Relaxed structures: Nb2AlC

In Nb2AlC, every Nb atom was replaced by Zr, Hf or W. Each began in the structure of Nb2AlC, and the atoms and the lattice relaxed within its symmetry.

Nb2AlC (P63/mmc), relaxed in AM05 (VASP):
{"group": "P6_3/mmc", "cell": {"a": 3.083, "c": 13.853}, "sites": [["Al", "2c", "1/3", "2/3", 0.25], ["C", "2a", 0, 0, 0], ["Nb", "4f", "1/3", "2/3", 0.5888]]}

Nb2AlC (P63/mmc), relaxed in TM (VASP):
{"group": "P6_3/mmc", "cell": {"a": 3.092, "c": 13.896}, "sites": [["Al", "2c", "1/3", "2/3", 0.25], ["C", "2a", 0, 0, 0], ["Nb", "4f", "1/3", "2/3", 0.5893]]}

Zr2AlC (P63/mmc), relaxed in TM (VASP):
{"group": "P6_3/mmc", "cell": {"a": 3.3, "c": 14.534}, "sites": [["Al", "2c", "1/3", "2/3", 0.25], ["C", "2a", 0, 0, 0], ["Zr", "4f", "1/3", "2/3", 0.587]]}

Hf2AlC (P63/mmc), relaxed in AM05 (VASP):
{"group": "P6_3/mmc", "cell": {"a": 3.236, "c": 14.31}, "sites": [["Al", "2c", "1/3", "2/3", 0.25], ["C", "2a", 0, 0, 0], ["Hf", "4f", "1/3", "2/3", 0.5864]]}

Hf2AlC (P63/mmc), relaxed in TM (VASP):
{"group": "P6_3/mmc", "cell": {"a": 3.242, "c": 14.296}, "sites": [["Al", "2c", "1/3", "2/3", 0.25], ["C", "2a", 0, 0, 0], ["Hf", "4f", "1/3", "2/3", 0.587]]}

W2AlC (P63/mmc), relaxed in TM (VASP):
{"group": "P6_3/mmc", "cell": {"a": 2.965, "c": 13.736}, "sites": [["Al", "2c", "1/3", "2/3", 0.25], ["C", "2a", 0, 0, 0], ["W", "4f", "1/3", "2/3", 0.5914]]}

Zr2AlC (P63/mmc), held on the lattice of Nb2AlC, relaxed in r2SCAN (our DFT code):
{"group": "P6_3/mmc", "cell": {"a": 3.104, "c": 13.947}, "sites": [["Al", "2c", "1/3", "2/3", 0.25], ["C", "2a", 0, 0, 0], ["Zr", "4f", "1/3", "2/3", 0.5915]]}

Zr2AlC (P63/mmc), held on the lattice of Nb2AlC, relaxed in PBEsol (our DFT code):
{"group": "P6_3/mmc", "cell": {"a": 3.091, "c": 13.846}, "sites": [["Al", "2c", "1/3", "2/3", 0.25], ["C", "2a", 0, 0, 0], ["Zr", "4f", "1/3", "2/3", 0.5915]]}

Zr2AlC (P63/mmc), held on the lattice of Nb2AlC, relaxed in TM (VASP):
{"group": "P6_3/mmc", "cell": {"a": 3.092, "c": 13.896}, "sites": [["Al", "2c", "1/3", "2/3", 0.25], ["C", "2a", 0, 0, 0], ["Zr", "4f", "1/3", "2/3", 0.5918]]}

Zr2AlC (P63/mmc), held on the lattice of Nb2AlC, relaxed in HSE06 (our DFT code):
{"group": "P6_3/mmc", "cell": {"a": 3.093, "c": 13.874}, "sites": [["Al", "2c", "1/3", "2/3", 0.25], ["C", "2a", 0, 0, 0], ["Zr", "4f", "1/3", "2/3", 0.591]]}
